Computed properties of CeNiMg3Al (Cmcm)

CeNiMg3Al was modelled from CeNiAl4 (Cmcm) by replacing 75% of the Al by Si in an ordered pattern, then replacing Si by Mg.

Method
Our DFT code relaxed the cell in PBEsol, with our DFT code's soft PAW datasets, plane waves to 420 eV, Gaussian smearing of 0.1 eV. That geometry also served for optB88-vdW+SOC (VASP). A copy was also relaxed with the hybrid HSE06 (our DFT code) and the machine-learned potential MACE-MPA-0.

Computing times, on virtual CPUs of a shared AMD EPYC server
Method | k-points | One run
PBEsol (our DFT code) | 8×5×8 | 90 s on 4 CPUs
optB88-vdW+SOC (VASP) | 8×5×8 | not given
MS1 (VASP) | 8×5×8 | not given
r2SCAN (our DFT code) | 8×5×8 | 74 s on 8 CPUs
HSE06 (our DFT code) | 8×5×8 | 20 min on 16 CPUs
MACE-MPA-0 | n/a | under 1 s on 1 CPU
One run is the wall time to compute the 12-atom cell from scratch, at fixed geometry with those k-points, plus any analysis of its bands, orbitals and charges, which differs between methods.

HSE06 tends to make a metal's bands too wide and its moments too large, so a GGA is often nearer to measurement. The density of states is a broadened average over interpolated bands, and can be 20% or more from the value at the Fermi level itself. The spins were started parallel, and another order may lie lower.

Structure
data_CeNiMg3Al
_symmetry_space_group_name_H-M 'Cmcm'
_symmetry_Int_Tables_number 63
_cell_length_a 4.141
_cell_length_b 15.989
_cell_length_c 7.387
_cell_angle_alpha 90
_cell_angle_beta 90
_cell_angle_gamma 90
loop_
_atom_site_label
_atom_site_fract_x
_atom_site_fract_y
_atom_site_fract_z
Mg1 0 0 0
Al1 0 0.4137 0.25
Mg2 0 0.1878 0.5591
Ni1 0 0.2589 0.25
Ce1 0 0.6233 0.25

Properties
Property | Method and value
Formation energy (eV/atom) | PBEsol gives −0.084, MACE-MPA-0 gives −0.128
Spin moment per atom (μB) | PBEsol gives 0.12, HSE06 gives 0.30, optB88-vdW+SOC gives 0.12
Volume per atom (Å³) | PBEsol gives 20.38, MACE-MPA-0 gives 21.26
Bulk modulus (GPa) | MACE-MPA-0 gives 46
Density of states within 0.4 eV of E_F (states/eV per atom) | PBEsol gives 1.87, HSE06 gives 0.58, optB88-vdW+SOC gives 1.69

It has no band gap in PBEsol, and the states at the Fermi level are mainly Ce f. It has none in HSE06 either.

Stability
At 0 K, MACE-MPA-0 finds no imaginary vibration in a supercell of 24 atoms.